Monoclinic K2Ag4Cl4IBr from first principles

This crystal was built from CsAg2Cl2I (P21/m; itself made from CsCu2Cl2I by substitution) by replacing 50% of the I by Br in an ordered pattern, then replacing Cs by K.

The geometry is from PBEsol (our DFT code, 420 eV cutoff) under symmetry constraints. Single-point runs followed with the hybrid HSE06@PBE (GPAW). Values from the machine-learned potential PET-OMat-S+D3(BJ) follow a separate relaxation.

Computing times, on virtual CPUs of a shared Intel Xeon (Granite Rapids) server
Method | k-points | One run
PBEsol (our DFT code) | 4×4×3 | 3 min on 1 CPU
HSE06@PBE (GPAW) | 2×3×2 | not given
PET-OMat-S+D3(BJ) | n/a | under 1 s on 1 CPU
One run is the wall time to compute the 12-atom cell from scratch, at fixed geometry with those k-points, plus any analysis of its bands, orbitals and charges, which differs between methods.

The cell's proportions changed by 30% as it relaxed. Spin-orbit coupling is left out of the properties listed below, though the crystal holds I. The formation energy's elemental references include the Br2 molecule and the I2 molecule.

The crystal is monoclinic (Pm). Its primitive cell in POSCAR format:
K2Ag4Cl4IBr
1.0
-2.5425 0 -6.2236
0 5.6547 0
9.7962 0 -0.2202
Cl Ag Br I K
4 4 1 1 2
Direct
0.1051 0.25 0.3753
0.5704 0.25 0.692
0.914 0.75 0.6298
0.4354 0.75 0.2999
0.0962 0.5021 0.155
0.0962 0.9979 0.155
0.898 0.9986 0.8471
0.898 0.5014 0.8471
0.2629 0.25 0.9753
0.7127 0.75 0.0278
0.3464 0.75 0.5896
0.6646 0.25 0.4061

K has 4 Cl at 3.07 to 3.21 Å.

At 0 K, PBEsol finds almost no stiffness against one strain.

Band gap (eV): PBEsol gives 1.94, HSE06@PBE gives 3.21
Formation energy (eV/atom): PBEsol gives −0.921, PET-OMat-S+D3(BJ) gives −1.047
Volume per atom (Å³): PBEsol gives 28.99, PET-OMat-S+D3(BJ) gives 28.61
Harmonic-mean electron mass (m_e): PBEsol gives 0.426
Harmonic-mean hole mass (m_e): PBEsol gives 3.28
Long-wavelength refractive index: PBEsol gives 1.88

In PBEsol the gap is indirect; the valence edge is mainly Ag d and I p.